Relaxed structures from a DFT study of Gd on Zr's site in ZrSiO4 (I41/amd)

They can include metastable forms and reference structures, such as a clean host or a free molecule. Learned potentials proposed many of the starting structures, and made any amorphous part.

A periodic cell (GdO64Si16Zr15, charge -1), relaxed in r2SCAN:
96
Lattice="6.6226 -6.6226 5.988 6.6226 6.6226 5.988 -6.6226 -6.6226 5.988" pbc="T T T"
O -1.226 -1.655 2.679
O 1.226 -1.655 2.678
Si 0 -1.656 3.742
Zr 3.313 1.656 3.741
O 3.294 -2.877 4.157
O 3.295 -0.435 4.158
O 0 -2.882 4.804
O 0 -0.431 4.806
Zr 0 -4.964 5.246
Si 3.26 -1.656 5.23
O -4.527 -4.972 5.658
O -2.09 -4.965 5.668
O 2.09 -4.965 5.669
O 4.527 -4.972 5.659
O 2.091 1.652 5.669
O 4.528 1.659 5.658
O 2.029 -1.657 6.285
O 4.425 -1.657 6.333
Si -3.313 -4.966 6.735
Si 3.313 -4.966 6.736
Zr 0.001 -1.659 6.744
Gd 6.623 -1.655 6.736
Si 3.314 1.654 6.735
Zr 6.622 4.967 6.727
O 6.624 -3.854 7.139
O 6.624 0.542 7.138
O 6.622 -6.25 7.187
O 0 -6.187 7.171
O 0 -3.749 7.158
O 6.624 2.94 7.188
O -3.314 -6.189 7.802
O 3.314 -6.189 7.803
O -3.307 -3.753 7.813
O 3.307 -3.752 7.813
O 3.307 0.439 7.812
O 3.315 2.876 7.803
Zr -3.315 -8.278 8.228
Zr 3.314 -8.279 8.226
Si 0 -4.963 8.236
Si 6.623 -5.02 8.241
Zr 3.32 -1.656 8.23
Si 6.623 1.707 8.24
O -1.227 -8.28 8.629
O 1.226 -8.281 8.63
O -1.223 -1.656 8.662
O 1.223 -1.656 8.663
O 5.353 -1.657 8.765
O 7.892 -1.656 8.765
O 5.402 -4.985 9.314
O 7.843 -4.986 9.314
O -1.227 -4.945 9.296
O 1.227 -4.945 9.296
O 5.404 1.671 9.314
O 7.843 1.67 9.314
Si 0 -8.28 9.7
Zr 3.309 -4.966 9.729
Si 0 -1.656 9.73
Zr 3.312 1.653 9.73
Zr 9.936 1.653 9.73
Si 6.623 -1.657 9.76
O 3.329 -9.5 10.145
O 3.328 -7.058 10.146
O 3.289 -2.885 10.164
O 9.957 -2.885 10.164
O 3.289 -0.428 10.164
O 9.958 -0.429 10.164
O -0.001 -9.549 10.695
O 0.001 -7.01 10.694
O 0 -2.88 10.797
O 6.623 -2.883 10.83
O 0 -0.434 10.797
O 6.622 -0.431 10.83
Zr -0.001 -11.583 11.231
Si 3.364 -8.279 11.219
Zr 0.001 -4.976 11.231
Zr 6.625 -4.971 11.232
Si 3.307 -1.656 11.222
Si 9.939 -1.656 11.223
O 2.097 -4.963 11.646
O 4.533 -4.971 11.657
O 2.198 -8.28 12.321
O 4.595 -8.279 12.272
O 2.094 -1.656 12.302
O 4.529 -1.657 12.289
O 8.716 -1.657 12.288
O 11.153 -1.656 12.301
Si 3.31 -4.969 12.724
Zr 6.624 -1.656 12.725
O 6.624 -6.186 13.146
O 6.623 -3.75 13.159
O 3.316 -6.184 13.8
O 3.309 -3.747 13.791
Zr 3.303 -8.281 14.218
Si 6.623 -4.973 14.225
O 5.395 -4.991 15.283
O 7.851 -4.99 15.284

A periodic cell (GdO64Si16Zr15, charge +1), relaxed in r2SCAN:
96
Lattice="6.6226 -6.6226 5.988 6.6226 6.6226 5.988 -6.6226 -6.6226 5.988" pbc="T T T"
O -1.191 -1.72 2.645
O 1.244 -1.671 2.721
Si -0.011 -1.679 3.752
Zr 3.308 1.644 3.76
O 3.305 -2.857 4.165
O 3.247 -0.426 4.171
O -0.09 -2.882 4.843
O -0.102 -0.462 4.828
Zr -0.012 -4.98 5.242
Si 3.187 -1.645 5.24
O -4.53 -4.955 5.666
O -2.096 -4.944 5.674
O 2.078 -4.895 5.655
O 4.525 -4.939 5.661
O 4.543 1.621 5.663
O 2.096 1.655 5.683
O 1.952 -1.676 6.285
O 4.356 -1.586 6.341
Si -3.317 -4.937 6.747
Si 3.3 -4.926 6.724
Zr -0.062 -1.676 6.73
Si 3.326 1.647 6.744
Gd 6.454 -1.747 6.812
Zr 6.669 4.95 6.753
O 6.609 0.507 7.088
O 6.613 -6.276 7.204
O 0.051 -6.199 7.158
O 6.679 -3.889 7.158
O -0.076 -3.753 7.196
O 6.643 2.902 7.171
O -3.291 -6.161 7.821
O 3.293 -6.165 7.757
O -3.363 -3.711 7.825
O 3.314 -3.715 7.814
O 3.281 0.439 7.831
O 3.358 2.875 7.8
Zr 3.381 -8.267 8.154
Si 0.007 -4.994 8.243
Si 6.614 1.657 8.225
Zr -3.291 -8.257 8.263
Si 6.641 -5.05 8.263
Zr 3.276 -1.629 8.271
O 1.296 -8.433 8.57
O 1.204 -1.665 8.646
O -1.22 -1.656 8.67
O 7.89 -1.677 8.695
O -1.157 -8.143 8.754
O 5.341 -1.677 8.804
O 5.415 -4.953 9.32
O 7.849 -5.038 9.345
O 1.234 -4.946 9.308
O 5.397 1.633 9.305
O 7.829 1.663 9.306
O -1.181 -5.082 9.361
Si 0.127 -8.475 9.657
Zr 3.332 -4.908 9.707
Si 0.014 -1.66 9.733
Zr 3.305 1.659 9.734
Zr 9.924 1.684 9.735
Si 6.646 -1.672 9.758
O 3.493 -7.003 10.003
O 3.276 -9.473 10.13
O 3.292 -2.855 10.19
O 10.002 -2.88 10.188
O 3.289 -0.415 10.191
O 9.973 -0.42 10.187
O -0.058 -9.605 10.748
O 0.67 -7.204 10.764
O 0.013 -2.881 10.803
O 6.674 -2.89 10.833
O 0.024 -0.461 10.814
O 6.667 -0.444 10.818
Si 3.299 -8.174 11.059
Zr -0.006 -11.652 11.249
Zr 6.619 -4.981 11.245
Si 9.978 -1.648 11.242
Zr 0.033 -4.894 11.253
Si 3.338 -1.635 11.26
O 2.112 -4.938 11.642
O 1.737 -7.782 11.676
O 4.534 -4.977 11.663
O 8.748 -1.651 12.277
O 11.202 -1.651 12.293
O 2.127 -1.647 12.345
O 4.565 -1.643 12.331
O 4.21 -8.254 12.366
Si 3.315 -4.963 12.737
Zr 6.661 -1.663 12.706
O 6.6 -6.212 13.144
O 6.58 -3.757 13.178
O 3.241 -6.195 13.805
O 3.346 -3.739 13.811
Si 6.605 -4.999 14.23
Zr 3.336 -8.257 14.36
O 5.381 -5.043 15.292
O 7.836 -4.989 15.291

A periodic cell (GdO168Si42Zr41, charge -1), relaxed in r2SCAN:
252
Lattice="-13.2452 0 5.988 -6.6226 -13.2452 0 3.3113 3.3113 14.9701" pbc="T T T"
O -4.41 -8.279 0.348
Si -3.31 -4.965 0.748
O -6.623 -10.492 1.15
O -6.622 -12.897 1.202
O -9.927 -12.813 1.818
O -3.301 -6.178 1.828
O -3.317 -3.743 1.818
Si -6.624 -4.897 2.249
Zr -3.311 -1.655 2.247
Si -6.622 -11.659 2.25
O -1.224 -1.683 2.676
O -5.398 -1.627 2.677
O -7.888 -8.279 2.776
O -5.35 -8.279 2.777
O -12.026 -11.593 3.317
O -7.84 -11.62 3.328
O -7.843 -4.935 3.327
O -5.406 -4.936 3.327
Zr -9.933 -11.587 3.742
Zr -9.935 -4.97 3.742
Zr -3.315 -4.969 3.742
Si -6.621 -1.64 3.743
Si -6.619 -8.279 3.772
O -9.954 -9.507 4.179
O -3.282 -7.051 4.181
O -9.956 -7.049 4.18
O -9.933 -2.876 4.165
O -3.315 -2.876 4.169
O -3.308 -0.435 4.169
O -13.217 -9.501 4.809
O -6.618 -9.504 4.847
O -13.218 -7.055 4.809
O -6.62 -7.054 4.846
O -6.621 -2.863 4.814
O -6.622 -0.427 4.822
O -0.003 -0.449 4.815
Zr -13.242 -11.584 5.24
Zr -6.622 -11.593 5.242
Si -9.93 -8.279 5.237
Zr -13.244 -4.975 5.237
Zr -6.626 -4.964 5.24
Si -9.933 -1.659 5.239
Si -3.312 -1.655 5.239
O -17.766 -11.601 5.657
O -15.33 -11.587 5.669
O -11.153 -11.596 5.666
O -8.713 -11.588 5.668
O -11.156 -4.959 5.666
O -8.717 -4.966 5.667
O -4.533 -4.967 5.667
O -2.094 -4.961 5.668
O -15.251 -8.279 6.282
O -11.14 -8.28 6.323
O -8.71 -8.279 6.311
O -4.522 -8.28 6.313
O -11.151 -1.669 6.312
O -8.714 -1.657 6.312
O -4.531 -1.653 6.312
O -2.093 -1.657 6.313
Si -16.553 -11.592 6.737
Si -9.933 -11.591 6.737
Zr -13.221 -8.282 6.743
Zr -6.619 -8.279 6.742
Si -9.936 -4.967 6.738
Si -3.315 -4.966 6.738
Zr -13.246 -1.681 6.729
Zr -6.624 -1.653 6.733
O -13.234 -10.374 7.163
O -6.622 -10.374 7.171
O -13.237 -6.194 7.163
O -6.629 -6.185 7.169
O -13.248 -3.763 7.159
O -6.63 -3.745 7.158
O -6.623 0.434 7.165
O 0.001 0.433 7.161
O -16.545 -10.38 7.818
O -9.933 -10.372 7.811
O -9.936 -6.187 7.81
O -3.314 -6.187 7.808
O -9.934 -3.749 7.813
O -3.317 -3.745 7.808
O -9.935 0.429 7.805
O -3.311 0.435 7.808
Si -13.243 -11.592 8.236
Zr -16.558 -8.279 8.228
Zr -9.929 -8.279 8.233
Zr -3.309 -8.28 8.234
Si -13.246 -4.976 8.235
Si -6.63 -4.963 8.233
Zr -9.937 -1.657 8.234
Zr -3.313 -1.655 8.235
Si 0.001 1.65 8.236
O -14.457 -8.283 8.658
O -12.016 -8.282 8.671
O -7.842 -8.279 8.659
O -5.401 -8.282 8.66
O -12.022 -1.684 8.666
O -7.844 -1.657 8.656
O -5.407 -1.653 8.656
O -1.22 -1.654 8.657
O -18.648 -11.622 9.316
O -14.461 -11.594 9.309
O -12.024 -11.591 9.308
O -14.465 -4.968 9.307
O -12.027 -4.972 9.306
O -7.847 -4.963 9.308
O -5.409 -4.961 9.299
O -1.219 1.647 9.308
O 1.22 1.651 9.308
Zr -16.556 -11.588 9.731
Si -13.244 -8.283 9.733
Si -6.622 -8.281 9.73
Zr -9.938 -4.967 9.733
Zr -3.317 -4.967 9.727
Si -13.247 -1.67 9.731
Si -6.626 -1.654 9.729
Si -0.001 -1.655 9.729
Zr -3.311 1.655 9.731
O -3.313 -0.432 10.147
O -16.527 -9.508 10.17
O -9.928 -9.499 10.156
O -9.93 -7.059 10.155
O -3.312 -7.066 10.155
O -9.931 -2.876 10.158
O -3.314 -2.868 10.154
O -9.931 -0.437 10.153
O -13.244 -9.501 10.807
O -6.629 -9.502 10.8
O -13.246 -7.063 10.805
O -6.622 -7.06 10.8
O -13.247 -2.884 10.809
O -6.625 -2.873 10.8
O -6.629 -0.434 10.8
O 0.007 -0.435 10.8
Si -16.546 -8.279 11.228
Si -9.932 -8.279 11.227
Si -3.311 -8.287 11.227
Zr -13.251 -4.971 11.226
Zr -6.627 -4.966 11.226
Si -9.933 -1.654 11.227
Si -3.313 -1.648 11.227
Zr -6.623 1.653 11.229
Zr 0.001 1.653 11.231
O -11.164 -4.968 11.645
O -4.538 -4.967 11.622
O -2.09 -4.967 11.621
O -17.774 -11.594 11.655
O -15.334 -11.598 11.655
O -8.728 -4.966 11.653
O -4.531 1.657 11.651
O -2.092 1.655 11.65
O 2.093 1.656 11.651
O -15.331 -8.279 12.309
O -11.154 -8.28 12.296
O -8.714 -8.276 12.301
O -4.54 -8.308 12.286
O -11.155 -1.651 12.297
O -8.716 -1.652 12.302
O -4.54 -1.627 12.287
O -2.084 -1.628 12.286
Zr -13.243 -8.281 12.726
Zr -6.62 -8.278 12.725
Si -9.95 -4.965 12.723
Si -3.314 -4.967 12.697
Zr -13.245 -1.658 12.721
Zr -6.621 -1.655 12.724
Zr -0.003 -1.657 12.724
Si -9.932 1.652 12.725
Si -3.312 1.657 12.724
O -13.246 -10.37 13.15
O -6.627 -10.372 13.147
O -13.247 -6.188 13.147
O -6.653 -6.185 13.138
O -13.246 -3.748 13.149
O -6.652 -3.747 13.137
O -6.627 0.438 13.149
O 0.004 0.437 13.147
O -3.312 -6.237 13.691
O -3.312 -3.697 13.691
O -16.554 -10.374 13.796
O -9.934 -10.36 13.787
O -9.963 -6.188 13.79
O -9.965 -3.742 13.789
O -9.935 0.434 13.799
O -3.312 0.444 13.798
Zr -9.935 -8.27 14.22
Zr -3.311 -8.276 14.227
Si -13.253 -4.968 14.219
Si -6.69 -4.966 14.215
Zr -9.936 -1.657 14.222
Zr -3.312 -1.659 14.226
Si -6.624 1.656 14.222
Si 0 1.655 14.221
O -14.463 -8.282 14.649
O -12.026 -8.279 14.644
O -7.848 -8.274 14.65
O -5.412 -8.289 14.637
O -12.028 -1.654 14.643
O -7.849 -1.657 14.65
O -5.414 -1.644 14.637
O -1.211 -1.644 14.638
O -14.474 -4.968 15.283
O -12.041 -4.967 15.297
O -7.928 -4.964 15.261
O -5.522 -4.966 15.315
O 1.218 1.645 15.293
O -7.843 1.655 15.294
O -5.406 1.665 15.294
O -1.219 1.666 15.293
Si -13.243 -8.28 15.719
Si -6.624 -8.28 15.718
Zr -9.957 -4.963 15.726
Gd -3.31 -4.967 15.719
Si -6.625 -1.652 15.718
Zr -9.933 1.654 15.719
Zr -3.311 1.681 15.713
O -16.554 -9.503 16.136
O -9.937 -9.483 16.14
O -9.944 -7.053 16.145
O -9.945 -2.869 16.142
O -3.312 -2.753 16.119
O -9.937 -0.433 16.144
O -3.313 -0.348 16.171
O -13.238 -9.499 16.791
O -13.245 -7.06 16.789
O -6.632 -7.067 16.798
O -13.248 -2.874 16.788
O -6.632 -2.864 16.798
O -6.62 -0.429 16.787
Si -9.936 -8.27 17.218
Zr -13.249 -4.967 17.215
Zr -6.615 -4.966 17.209
Si -9.937 -1.652 17.216
Zr -6.618 1.657 17.218
O -11.151 -4.964 17.65
O -8.711 -4.964 17.632
O -8.712 1.655 17.639
O -4.533 1.684 17.647
O -15.328 -8.306 18.275
O -11.154 -8.275 18.291
O -11.155 -1.656 18.289
O -8.715 -1.649 18.285
Zr -13.247 -8.279 18.714
Si -9.919 -4.966 18.711
Si -9.932 1.654 18.711
O -13.219 -6.186 19.128
O -13.219 -3.748 19.128
O -6.622 2.873 19.14
O -9.933 0.427 19.776
O -9.932 2.868 19.786
Si -13.178 -4.967 20.206
O -12.02 -1.66 20.637

A periodic cell (GdO168Si42Zr41, charge +1), relaxed in r2SCAN:
252
Lattice="-13.2452 0 5.988 -6.6226 -13.2452 0 3.3113 3.3113 14.9701" pbc="T T T"
Si -3.309 -4.979 0.749
O -6.637 -12.92 1.197
O -6.599 -10.528 1.168
O -9.944 -12.806 1.823
O -3.369 -6.204 1.829
O -3.307 -3.759 1.821
Si -6.628 -4.934 2.227
Zr -3.311 -1.653 2.239
Si -6.626 -11.699 2.265
O -5.363 -8.28 2.719
O -1.226 -1.693 2.669
O -5.402 -1.636 2.675
O -7.904 -8.29 2.813
O -12.039 -11.568 3.326
O -7.849 -11.631 3.332
O -7.843 -4.967 3.307
O -5.413 -4.959 3.31
Zr -9.942 -11.588 3.748
Zr -9.934 -4.967 3.74
Zr -3.327 -4.947 3.743
Si -6.623 -1.651 3.745
Si -6.608 -8.283 3.783
O -9.983 -9.505 4.184
O -9.976 -7.053 4.182
O -3.275 -7.06 4.212
O -9.931 -2.876 4.164
O -3.325 -2.874 4.161
O -3.319 -0.435 4.162
O -13.317 -9.49 4.833
O -6.585 -9.509 4.844
O -13.326 -7.081 4.818
O -6.593 -7.057 4.846
O -6.624 -2.873 4.815
O -0.008 -0.454 4.809
O -6.63 -0.434 4.821
Zr -13.26 -11.603 5.244
Zr -6.631 -11.599 5.249
Si -9.957 -8.279 5.245
Zr -13.246 -4.979 5.228
Zr -6.628 -4.965 5.241
Si -9.933 -1.657 5.238
Si -3.319 -1.653 5.234
O -17.782 -11.589 5.65
O -15.352 -11.551 5.672
O -11.172 -11.591 5.673
O -8.728 -11.587 5.666
O -11.161 -4.974 5.666
O -8.716 -4.97 5.66
O -4.533 -4.967 5.655
O -2.093 -4.961 5.657
O -11.188 -8.279 6.313
O -8.734 -8.28 6.314
O -4.525 -8.281 6.34
O -11.151 -1.668 6.31
O -8.714 -1.652 6.314
O -4.536 -1.652 6.31
O -2.098 -1.658 6.302
O -15.659 -8.253 6.361
Si -16.577 -11.56 6.741
Si -9.947 -11.588 6.739
Zr -13.245 -8.29 6.724
Si -9.936 -4.969 6.733
Si -3.313 -4.968 6.726
Zr -13.245 -1.711 6.731
Zr -6.625 -1.658 6.741
Zr -6.628 -8.279 6.752
O -0.003 0.444 7.15
O -13.274 -10.363 7.165
O -6.636 -10.366 7.169
O -13.27 -6.223 7.156
O -6.612 -6.183 7.177
O -13.252 -3.787 7.15
O -6.611 -3.748 7.169
O -6.632 0.439 7.161
O -9.944 -10.369 7.811
O -16.642 -10.326 7.809
O -9.934 -6.19 7.804
O -3.317 -6.185 7.806
O -9.929 -3.749 7.805
O -3.322 -3.748 7.799
O -3.32 0.438 7.814
O -9.939 0.461 7.809
Si -13.258 -11.59 8.235
Si -6.629 -11.589 8.233
Zr -9.93 -8.279 8.238
Si -13.256 -4.999 8.227
Si -6.613 -4.964 8.247
Zr -9.934 -1.654 8.226
Zr -3.31 -1.651 8.225
Zr -3.312 -8.289 8.252
Zr -16.522 -8.268 8.377
O -14.453 -8.291 8.646
O -12.028 -8.292 8.642
O -1.224 -1.618 8.627
O -7.844 -8.265 8.664
O -5.407 -8.28 8.661
O -12.021 -1.686 8.657
O -7.838 -1.65 8.662
O -5.397 -1.663 8.656
O -18.656 -11.657 9.33
O -14.481 -11.587 9.303
O -12.036 -11.585 9.304
O -14.48 -4.995 9.292
O -12.033 -4.99 9.29
O -7.833 -4.963 9.317
O -5.395 -4.963 9.336
O -1.226 1.651 9.306
O 1.217 1.659 9.301
Zr -16.573 -11.608 9.741
Si -13.228 -8.291 9.729
Si -6.623 -8.267 9.735
Zr -9.933 -4.968 9.717
Zr -3.301 -4.968 9.688
Si -13.247 -1.674 9.721
Si -6.614 -1.657 9.73
Si -0.003 -1.627 9.692
Zr -3.317 1.653 9.73
O -9.936 -7.062 10.147
O -9.924 -2.878 10.146
O -3.264 -2.89 10.149
O -9.926 -0.44 10.144
O -16.517 -9.499 10.2
O -9.935 -9.5 10.153
O -3.355 -7.063 10.171
O -3.343 -0.446 10.172
O -13.249 -9.507 10.798
O -6.636 -9.49 10.801
O -13.249 -7.07 10.789
O -6.602 -7.048 10.809
O -13.248 -2.891 10.791
O -6.608 -2.874 10.805
O -6.592 -0.443 10.811
O 0.006 -0.419 10.783
Si -9.931 -8.278 11.223
Si -3.324 -8.304 11.228
Zr -13.247 -4.972 11.201
Zr -6.632 -4.958 11.243
Si -9.927 -1.66 11.218
Si -3.296 -1.678 11.23
Zr -6.626 1.651 11.228
Zr 0.003 1.677 11.218
Si -16.543 -8.281 11.278
O -2.031 -5.118 11.545
O -11.156 -4.965 11.626
O -8.718 -4.97 11.641
O 2.092 1.643 11.642
O -2.091 1.664 11.65
O -17.774 -11.593 11.653
O -15.335 -11.607 11.653
O -4.475 -4.849 11.746
O -4.532 1.664 11.652
O -15.323 -8.279 12.334
O -11.153 -8.28 12.291
O -8.713 -8.271 12.296
O -4.543 -8.336 12.296
O -11.148 -1.652 12.284
O -8.708 -1.651 12.292
O -2.073 -1.629 12.297
O -4.482 -1.763 12.351
Si -3.187 -5.167 12.647
Zr -13.234 -8.288 12.725
Zr -6.625 -8.279 12.727
Si -9.946 -4.963 12.706
Zr -6.623 -1.657 12.726
Zr -13.244 -1.649 12.7
Zr 0.024 -1.603 12.679
Si -9.932 1.651 12.725
Si -3.31 1.688 12.716
O -13.247 -10.378 13.144
O -6.628 -10.361 13.148
O -13.239 -6.192 13.112
O -6.647 -6.179 13.145
O -13.239 -3.739 13.114
O -6.693 -3.745 13.14
O 0.006 0.455 13.138
O -6.604 0.429 13.152
O -3.348 -6.301 13.738
O -16.552 -10.374 13.794
O -9.932 -10.349 13.795
O -9.959 -6.184 13.777
O -2.637 -3.898 13.755
O -9.953 -3.742 13.775
O -9.931 0.433 13.796
O -3.312 0.466 13.796
Zr -3.322 -8.361 14.239
Zr -9.933 -8.262 14.216
Si -13.249 -4.965 14.164
Si -6.722 -4.961 14.214
Zr -9.931 -1.656 14.209
Zr -3.278 -1.541 14.247
Si -6.617 1.652 14.222
Si -0.001 1.666 14.221
O -12.025 -8.29 14.633
O -7.848 -8.264 14.649
O -5.412 -8.288 14.65
O -7.833 -1.661 14.641
O -5.392 -1.669 14.64
O -12.024 -1.631 14.617
O -1.198 -1.628 14.623
O -14.463 -8.277 14.653
O -1.574 -4.476 14.654
O -14.464 -4.965 15.23
O -12.034 -4.968 15.243
O -7.933 -4.983 15.283
O -5.543 -4.907 15.302
O 1.216 1.644 15.291
O -7.839 1.65 15.29
O -5.396 1.663 15.292
O -1.223 1.663 15.29
Si -13.237 -8.291 15.714
Si -6.63 -8.272 15.724
Zr -9.954 -4.967 15.704
Si -6.615 -1.662 15.716
Zr -9.932 1.646 15.71
Zr -3.311 1.707 15.731
Gd -3.462 -5.059 15.806
O -16.554 -9.508 16.13
O -9.937 -9.477 16.149
O -9.947 -7.05 16.137
O -9.948 -2.881 16.133
O -3.318 -2.773 16.06
O -9.918 -0.442 16.13
O -3.303 -0.368 16.153
O -13.265 -2.861 16.72
O -13.238 -9.505 16.791
O -13.219 -7.066 16.774
O -6.623 -7.051 16.796
O -6.64 -2.874 16.8
O -6.61 -0.437 16.783
Zr -13.207 -4.961 17.104
Si -9.944 -8.259 17.221
Zr -6.663 -4.96 17.241
Si -9.924 -1.659 17.201
Zr -6.621 1.651 17.212
O -11.153 -5.007 17.6
O -8.711 1.637 17.633
O -4.532 1.673 17.644
O -8.728 -4.966 17.662
O -15.339 -8.307 18.274
O -11.163 -8.271 18.294
O -8.715 -1.678 18.285
O -11.146 -1.635 18.269
Zr -13.256 -8.288 18.706
Si -9.964 -4.98 18.704
Si -9.933 1.626 18.699
O -13.076 -3.696 18.964
O -13.291 -6.164 19.096
O -6.623 2.876 19.138
O -9.936 0.406 19.771
O -9.931 2.834 19.782
Si -13.259 -4.865 20.024
O -12.022 -1.682 20.635

A periodic cell (GdO64Si16Zr15, charge +1), relaxed in HSE06:
96
Lattice="6.6226 -6.6226 5.988 6.6226 6.6226 5.988 -6.6226 -6.6226 5.988" pbc="T T T"
O -1.191 -1.712 2.644
O 1.237 -1.67 2.718
Si -0.013 -1.678 3.752
Zr 3.309 1.643 3.764
O 3.298 -2.853 4.161
O 3.256 -0.433 4.164
O -0.089 -2.878 4.847
O -0.098 -0.468 4.834
Zr -0.009 -4.98 5.243
Si 3.188 -1.645 5.24
O -4.523 -4.952 5.662
O -2.099 -4.943 5.672
O 2.086 -4.901 5.651
O 4.524 -4.935 5.653
O 2.103 1.65 5.677
O 4.539 1.621 5.659
O 1.95 -1.671 6.282
O 4.346 -1.593 6.35
Si -3.315 -4.936 6.749
Si 3.305 -4.927 6.723
Zr -0.052 -1.674 6.725
Si 3.326 1.644 6.744
Gd 6.451 -1.745 6.822
Zr 6.667 4.958 6.759
O 6.613 0.528 7.082
O 6.617 -6.277 7.208
O 0.047 -6.193 7.162
O 6.674 -3.899 7.15
O -0.065 -3.756 7.188
O 6.641 2.911 7.173
O -3.29 -6.156 7.829
O 3.299 -6.158 7.76
O -3.361 -3.716 7.831
O 3.319 -3.718 7.818
O 3.288 0.439 7.836
O 3.356 2.867 7.803
Zr 3.381 -8.269 8.145
Si 0.01 -4.988 8.248
Si 6.616 1.666 8.228
Zr -3.298 -8.261 8.26
Si 6.641 -5.049 8.264
Zr 3.275 -1.629 8.278
O 1.289 -8.438 8.557
O 1.205 -1.666 8.646
O -1.146 -8.168 8.743
O -1.214 -1.656 8.661
O 7.887 -1.673 8.706
O 5.346 -1.672 8.81
O 5.42 -4.957 9.325
O 1.234 -4.938 9.314
O 5.402 1.639 9.309
O 7.825 1.666 9.312
O -1.174 -5.069 9.367
O 7.845 -5.036 9.35
Si 0.133 -8.487 9.651
Zr 3.334 -4.907 9.705
Si 0.013 -1.655 9.73
Zr 3.306 1.658 9.732
Zr 9.925 1.684 9.734
Si 6.647 -1.668 9.768
O 3.481 -7.007 9.992
O 3.274 -9.465 10.119
O 3.289 -2.851 10.187
O 10.004 -2.874 10.182
O 3.284 -0.42 10.189
O 9.978 -0.427 10.18
O -0.046 -9.615 10.739
O 0.689 -7.23 10.765
O 0.01 -2.871 10.806
O 6.67 -2.883 10.845
O 0.023 -0.459 10.813
O 6.664 -0.446 10.834
Si 3.285 -8.172 11.05
Zr -0.003 -11.653 11.246
Zr 6.618 -4.98 11.249
Si 9.975 -1.65 11.241
Zr 0.035 -4.874 11.261
Si 3.334 -1.636 11.262
O 1.709 -7.796 11.633
O 2.114 -4.937 11.643
O 4.529 -4.98 11.662
O 8.752 -1.651 12.281
O 11.194 -1.65 12.298
O 4.556 -1.643 12.338
O 4.179 -8.249 12.365
O 2.127 -1.647 12.351
Si 3.315 -4.965 12.739
Zr 6.656 -1.665 12.703
O 6.603 -6.211 13.139
O 6.585 -3.769 13.171
O 3.243 -6.189 13.813
O 3.341 -3.746 13.817
Si 6.608 -5.003 14.229
Zr 3.342 -8.257 14.369
O 5.386 -5.041 15.292
O 7.835 -4.998 15.293

A periodic cell (GdO64Si16Zr15, charge -1), relaxed in HSE06:
96
Lattice="6.6226 -6.6226 5.988 6.6226 6.6226 5.988 -6.6226 -6.6226 5.988" pbc="T T T"
O -1.222 -1.656 2.676
O 1.222 -1.656 2.675
Si 0 -1.656 3.742
Zr 3.313 1.657 3.741
O 3.29 -2.872 4.152
O 3.29 -0.44 4.153
O 0 -2.879 4.807
O 0 -0.435 4.809
Zr 0 -4.962 5.25
Si 3.248 -1.656 5.23
O -4.522 -4.97 5.654
O -2.094 -4.965 5.664
O 2.095 -4.965 5.665
O 4.522 -4.97 5.654
O 2.095 1.652 5.665
O 4.522 1.657 5.654
O 2.022 -1.656 6.287
O 4.403 -1.656 6.34
Si -3.312 -4.966 6.735
Si 3.313 -4.967 6.736
Zr 0.001 -1.658 6.744
Gd 6.623 -1.656 6.736
Si 3.313 1.653 6.736
Zr 6.623 4.966 6.727
O 6.623 -3.876 7.132
O 6.623 0.563 7.131
O 6.623 -6.258 7.185
O 0 -6.181 7.168
O 0 -3.754 7.154
O 6.623 2.946 7.185
O -3.314 -6.185 7.806
O 3.315 -6.185 7.807
O -3.309 -3.757 7.817
O 3.309 -3.757 7.817
O 3.309 0.444 7.818
O 3.315 2.872 7.807
Zr -3.316 -8.279 8.226
Zr 3.317 -8.279 8.223
Si 0 -4.962 8.237
Si 6.623 -5.031 8.241
Zr 3.316 -1.657 8.23
Si 6.623 1.718 8.24
O -1.223 -8.28 8.619
O 1.223 -8.28 8.62
O -1.218 -1.656 8.658
O 1.218 -1.656 8.659
O 5.354 -1.657 8.773
O 7.892 -1.656 8.773
O 5.407 -4.989 9.319
O 7.839 -4.99 9.319
O -1.223 -4.945 9.3
O 1.224 -4.944 9.3
O 5.409 1.676 9.319
O 7.838 1.676 9.319
Si 0 -8.279 9.693
Zr 3.309 -4.966 9.728
Si 0 -1.657 9.73
Zr 3.311 1.653 9.73
Zr 9.936 1.653 9.731
Si 6.623 -1.657 9.766
O 3.333 -9.495 10.14
O 3.333 -7.064 10.14
O 3.288 -2.881 10.16
O 9.958 -2.881 10.16
O 3.288 -0.432 10.159
O 9.958 -0.432 10.16
O 0 -9.548 10.687
O 0.001 -7.01 10.687
O 0 -2.875 10.801
O 6.623 -2.879 10.841
O 0 -0.438 10.801
O 6.622 -0.434 10.84
Zr 0 -11.586 11.23
Si 3.375 -8.279 11.219
Zr 0 -4.973 11.23
Zr 6.624 -4.973 11.234
Si 3.306 -1.656 11.222
Si 9.94 -1.656 11.222
O 2.101 -4.965 11.642
O 4.528 -4.971 11.653
O 2.22 -8.279 12.328
O 4.602 -8.279 12.275
O 2.098 -1.656 12.306
O 4.524 -1.657 12.292
O 8.721 -1.657 12.291
O 11.148 -1.657 12.306
Si 3.31 -4.97 12.724
Zr 6.623 -1.656 12.724
O 6.623 -6.182 13.142
O 6.623 -3.756 13.155
O 3.314 -6.179 13.806
O 3.309 -3.751 13.795
Zr 3.306 -8.28 14.219
Si 6.623 -4.973 14.226
O 5.399 -4.991 15.287
O 7.847 -4.991 15.288
